Relaxed structures: TiGa3

The outermost plane of Ga on both faces of a (100) film of TiGa3 was replaced by Al, Si or Ge. The film has 16 atoms in its cell. They relaxed, at the in-plane lattice that an earlier step gave it.

A (100) film of TiGa3, about 8 Å thick, with Al for the outermost Ga, relaxed in PBEsol (GPAW):
16
Lattice="8.6992 0 0 0 3.7571 0 0 0 18.8258" pbc="T T F"
Al 2.199 0 6.485
Al 6.501 0 6.485
Al 0 1.879 6.547
Ti 4.35 1.879 6.61
Ga 4.35 0 8.422
Ga 2.133 1.879 8.412
Ga 6.567 1.879 8.412
Ti 0 0 8.541
Ti 4.35 1.879 10.285
Ga 2.217 0 10.414
Ga 6.482 0 10.414
Ga 0 1.879 10.404
Ti 0 0 12.216
Al 4.35 0 12.279
Al 2.151 1.879 12.341
Al 6.548 1.879 12.341

A (100) film of TiGa3, about 8 Å thick, with Si for the outermost Ga, relaxed in PBEsol (GPAW):
16
Lattice="8.6992 0 0 0 3.7571 0 0 0 18.8258" pbc="T T F"
Si 0 1.879 6.485
Si 2.24 0 6.628
Si 6.459 0 6.628
Ti 4.35 1.879 6.747
Ti 0 0 8.329
Ga 2.143 1.879 8.395
Ga 6.556 1.879 8.395
Ga 4.35 0 8.585
Ga 0 1.879 10.241
Ga 2.206 0 10.43
Ga 6.493 0 10.43
Ti 4.35 1.879 10.497
Ti 0 0 12.079
Si 2.109 1.879 12.198
Si 6.59 1.879 12.198
Si 4.35 0 12.341
